Relaxed structures: BaNbO3

Superlattices of BaNbO3 and BaTaO3 were built with (110) interfaces. Each has n planes of Nb and then n of Ta, and n was varied. Each stands free: its atoms and lattice relaxed, so the two kinds of layer share one in-plane lattice. The two pure crystals are given unstrained, in the same structure.

BaNbO3 (Pm-3m), relaxed in BEEF-vdW (VASP):
{"group": "Pm-3m", "cell": {"a": 4.134}, "sites": [["Ba", "1a", 0, 0, 0], ["Nb", "1b", 0.5, 0.5, 0.5], ["O", "3c", 0, 0.5, 0.5]]}

Ba2TaNbO6 (P4/mmm), 1 + 1 superlattice, relaxed in r2SCAN (VASP):
{"group": "P4/mmm", "cell": {"a": 5.8, "c": 4.098}, "sites": [["Ba", "2f", 0, 0.5, 0], ["Nb", "1b", 0, 0, 0.5], ["O", "1a", 0, 0, 0], ["O", "1c", 0.5, 0.5, 0], ["O", "4k", 0.2533, 0.2533, 0.5], ["Ta", "1d", 0.5, 0.5, 0.5]]}

Ba2TaNbO6 (P4/mmm), 1 + 1 superlattice, relaxed in PBEsol (Quantum ESPRESSO):
{"group": "P4/mmm", "cell": {"a": 5.769, "c": 4.079}, "sites": [["Ba", "2f", 0, 0.5, 0], ["Nb", "1b", 0, 0, 0.5], ["O", "1a", 0, 0, 0], ["O", "1c", 0.5, 0.5, 0], ["O", "4k", 0.2526, 0.2526, 0.5], ["Ta", "1d", 0.5, 0.5, 0.5]]}

Ba2TaNbO6 (P4/mmm), 1 + 1 superlattice, relaxed in BEEF-vdW (VASP):
{"group": "P4/mmm", "cell": {"a": 5.851, "c": 4.133}, "sites": [["Ba", "2f", 0, 0.5, 0], ["Nb", "1b", 0, 0, 0.5], ["O", "1a", 0, 0, 0], ["O", "1c", 0.5, 0.5, 0], ["O", "4k", 0.2535, 0.2535, 0.5], ["Ta", "1d", 0.5, 0.5, 0.5]]}

Ba2TaNbO6 (Pmma), 2 + 2 superlattice, relaxed in PBEsol (Quantum ESPRESSO):
{"group": "Pmma", "cell": {"a": 5.765, "b": 4.083, "c": 11.531}, "sites": [["Ba", "2e", 0.25, 0, 0.372], ["Ba", "2e", 0.25, 0, 0.8778], ["Nb", "2f", 0.25, 0.5, 0.1243], ["O", "2b", 0, 0.5, 0], ["O", "2d", 0, 0.5, 0.5], ["O", "2e", 0.25, 0, 0.1259], ["O", "2e", 0.25, 0, 0.6237], ["O", "4j", 0.0028, 0.5, 0.7476], ["Ta", "2f", 0.25, 0.5, 0.6254]]}

Ba2TaNbO6 (Pmma), 2 + 2 superlattice, relaxed in BEEF-vdW (VASP):
{"group": "Pmma", "cell": {"a": 5.846, "b": 4.14, "c": 11.693}, "sites": [["Ba", "2e", 0.25, 0, 0.3718], ["Ba", "2e", 0.25, 0, 0.8779], ["Nb", "2f", 0.25, 0.5, 0.1238], ["O", "2b", 0, 0.5, 0], ["O", "2d", 0, 0.5, 0.5], ["O", "2e", 0.25, 0, 0.126], ["O", "2e", 0.25, 0, 0.6234], ["O", "4j", 0.004, 0.5, 0.7468], ["Ta", "2f", 0.25, 0.5, 0.6256]]}

BaTaO3 (Pm-3m), relaxed in BEEF-vdW (VASP):
{"group": "Pm-3m", "cell": {"a": 4.132}, "sites": [["Ba", "1a", 0, 0, 0], ["O", "3c", 0, 0.5, 0.5], ["Ta", "1b", 0.5, 0.5, 0.5]]}
